Relaxed structures: Ag15InSn4

One point defect at a time was put into Ag15InSn4: Sn-on-Ag antisite (site 1 of 6); Sn-on-Ag antisite (site 4 of 6); O interstitial. The perfect cell has 40 atoms. Its lattice was held, and the atoms relaxed.

Ag15InSn4 (P4/mmm), relaxed in r2SCAN:
{"group": "P4/mmm", "cell": {"a": 4.188, "c": 21.424}, "sites": [["Ag", "1a", 0, 0, 0], ["Ag", "2e", 0, 0.5, 0.5], ["Ag", "2g", 0, 0, 0.1994], ["Ag", "2g", 0, 0, 0.3997], ["Ag", "4i", 0, 0.5, 0.0989], ["Ag", "4i", 0, 0.5, 0.2995], ["In", "1c", 0.5, 0.5, 0], ["Sn", "2h", 0.5, 0.5, 0.1993], ["Sn", "2h", 0.5, 0.5, 0.4]]}

Ag15InSn4 (P4/mmm), relaxed in PBEsol:
{"group": "P4/mmm", "cell": {"a": 4.138, "c": 21.167}, "sites": [["Ag", "1a", 0, 0, 0], ["Ag", "2e", 0, 0.5, 0.5], ["Ag", "2g", 0, 0, 0.1994], ["Ag", "2g", 0, 0, 0.3997], ["Ag", "4i", 0, 0.5, 0.099], ["Ag", "4i", 0, 0.5, 0.2995], ["In", "1c", 0.5, 0.5, 0], ["Sn", "2h", 0.5, 0.5, 0.1993], ["Sn", "2h", 0.5, 0.5, 0.3999]]}

A neutral Sn-on-Ag antisite (site 1 of 6) in Ag15InSn4 (P4/mmm), 40-atom cell, relaxed in r2SCAN:
{"group": "I4/mmm", "cell": {"a": 5.922, "c": 42.848}, "sites": [["Ag", "2b", 0, 0, 0.5], ["Ag", "4e", 0, 0, 0.1006], ["Ag", "4e", 0, 0, 0.2003], ["Ag", "4e", 0, 0, 0.2999], ["Ag", "4e", 0, 0, 0.3981], ["Ag", "8f", 0.25, 0.25, 0.25], ["Ag", "16m", 0.2456, 0.2456, 0.4491], ["Ag", "16m", 0.2494, 0.2494, 0.1507], ["In", "4c", 0, 0.5, 0], ["Sn", "2a", 0, 0, 0], ["Sn", "8g", 0, 0.5, 0.1008], ["Sn", "8g", 0, 0.5, 0.2003]]}

A neutral Sn-on-Ag antisite (site 1 of 6) in Ag15InSn4 (P4/mmm), 40-atom cell, relaxed in PBEsol:
{"group": "I4/mmm", "cell": {"a": 5.851, "c": 42.334}, "sites": [["Ag", "2b", 0, 0, 0.5], ["Ag", "4e", 0, 0, 0.1003], ["Ag", "4e", 0, 0, 0.2004], ["Ag", "4e", 0, 0, 0.2998], ["Ag", "4e", 0, 0, 0.3983], ["Ag", "8f", 0.25, 0.25, 0.25], ["Ag", "16m", 0.246, 0.246, 0.4491], ["Ag", "16m", 0.2494, 0.2494, 0.1507], ["In", "4c", 0, 0.5, 0], ["Sn", "2a", 0, 0, 0], ["Sn", "8g", 0, 0.5, 0.1008], ["Sn", "8g", 0, 0.5, 0.2003]]}

A neutral Sn-on-Ag antisite (site 4 of 6) in Ag15InSn4 (P4/mmm), 40-atom cell, relaxed in r2SCAN:
{"group": "I4mm", "cell": {"a": 5.922, "c": 42.848}, "sites": [["Ag", "2a", 0, 0, 0.0986], ["Ag", "2a", 0, 0, 0.3012], ["Ag", "2a", 0, 0, 0.4007], ["Ag", "2a", 0, 0, 0.4998], ["Ag", "2a", 0, 0, 0.597], ["Ag", "2a", 0, 0, 0.6996], ["Ag", "2a", 0, 0, 0.8029], ["Ag", "2a", 0, 0, 0.9006], ["Ag", "2a", 0, 0, 0.9997], ["Ag", "8c", 0.2452, 0.2452, 0.7519], ["Ag", "8c", 0.2452, 0.2452, 0.6476], ["Ag", "8c", 0.2492, 0.2492, 0.3513], ["Ag", "8c", 0.2493, 0.2493, 0.0485], ["Ag", "8c", 0.25, 0.25, 0.4507], ["In", "4b", 0, 0.5, 0.4996], ["Sn", "2a", 0, 0, 0.1994], ["Sn", "4b", 0, 0.5, 0.0983], ["Sn", "4b", 0, 0.5, 0.2003], ["Sn", "4b", 0, 0.5, 0.3011], ["Sn", "4b", 0, 0.5, 0.4009]]}

A neutral Sn-on-Ag antisite (site 4 of 6) in Ag15InSn4 (P4/mmm), 40-atom cell, relaxed in PBEsol:
{"group": "I4mm", "cell": {"a": 5.851, "c": 42.334}, "sites": [["Ag", "2a", 0, 0, 0.0988], ["Ag", "2a", 0, 0, 0.301], ["Ag", "2a", 0, 0, 0.4008], ["Ag", "2a", 0, 0, 0.4998], ["Ag", "2a", 0, 0, 0.5971], ["Ag", "2a", 0, 0, 0.6996], ["Ag", "2a", 0, 0, 0.8027], ["Ag", "2a", 0, 0, 0.9008], ["Ag", "2a", 0, 0, 0.9996], ["Ag", "8c", 0.2454, 0.2454, 0.7518], ["Ag", "8c", 0.2455, 0.2455, 0.6478], ["Ag", "8c", 0.2492, 0.2492, 0.0485], ["Ag", "8c", 0.2492, 0.2492, 0.3512], ["Ag", "8c", 0.2499, 0.2499, 0.4507], ["In", "4b", 0, 0.5, 0.4996], ["Sn", "2a", 0, 0, 0.1996], ["Sn", "4b", 0, 0.5, 0.0983], ["Sn", "4b", 0, 0.5, 0.2001], ["Sn", "4b", 0, 0.5, 0.3012], ["Sn", "4b", 0, 0.5, 0.4009]]}

A neutral O interstitial in Ag15InSn4 (P4/mmm), 40-atom cell, relaxed in r2SCAN:
{"group": "I4mm", "cell": {"a": 5.922, "c": 42.848}, "sites": [["Ag", "4b", 0, 0.5, 0.0003], ["Ag", "4b", 0, 0.5, 0.0979], ["Ag", "4b", 0, 0.5, 0.1966], ["Ag", "4b", 0, 0.5, 0.3018], ["Ag", "4b", 0, 0.5, 0.4016], ["Ag", "8c", 0.2392, 0.2392, 0.8522], ["Ag", "8c", 0.2415, 0.2415, 0.7465], ["Ag", "8c", 0.2486, 0.2486, 0.6471], ["Ag", "8c", 0.2493, 0.2493, 0.9514], ["Ag", "8c", 0.2496, 0.2496, 0.5487], ["In", "2a", 0, 0, 0.0004], ["In", "2a", 0, 0, 0.4993], ["O", "2a", 0, 0, 0.2663], ["Sn", "2a", 0, 0, 0.0983], ["Sn", "2a", 0, 0, 0.1949], ["Sn", "2a", 0, 0, 0.313], ["Sn", "2a", 0, 0, 0.4018], ["Sn", "2a", 0, 0, 0.5979], ["Sn", "2a", 0, 0, 0.698], ["Sn", "2a", 0, 0, 0.7969], ["Sn", "2a", 0, 0, 0.9025]]}

A neutral O interstitial in Ag15InSn4 (P4/mmm), 40-atom cell, relaxed in PBEsol:
{"group": "I4mm", "cell": {"a": 5.851, "c": 42.334}, "sites": [["Ag", "4b", 0, 0.5, 0.0002], ["Ag", "4b", 0, 0.5, 0.098], ["Ag", "4b", 0, 0.5, 0.1968], ["Ag", "4b", 0, 0.5, 0.3013], ["Ag", "4b", 0, 0.5, 0.4016], ["Ag", "8c", 0.2398, 0.2398, 0.8522], ["Ag", "8c", 0.2402, 0.2402, 0.7466], ["Ag", "8c", 0.2489, 0.2489, 0.6472], ["Ag", "8c", 0.2497, 0.2497, 0.9514], ["Ag", "8c", 0.2498, 0.2498, 0.5488], ["In", "2a", 0, 0, 0.0003], ["In", "2a", 0, 0, 0.4995], ["O", "2a", 0, 0, 0.2651], ["Sn", "2a", 0, 0, 0.0984], ["Sn", "2a", 0, 0, 0.1956], ["Sn", "2a", 0, 0, 0.3125], ["Sn", "2a", 0, 0, 0.4015], ["Sn", "2a", 0, 0, 0.598], ["Sn", "2a", 0, 0, 0.6977], ["Sn", "2a", 0, 0, 0.7976], ["Sn", "2a", 0, 0, 0.9027]]}
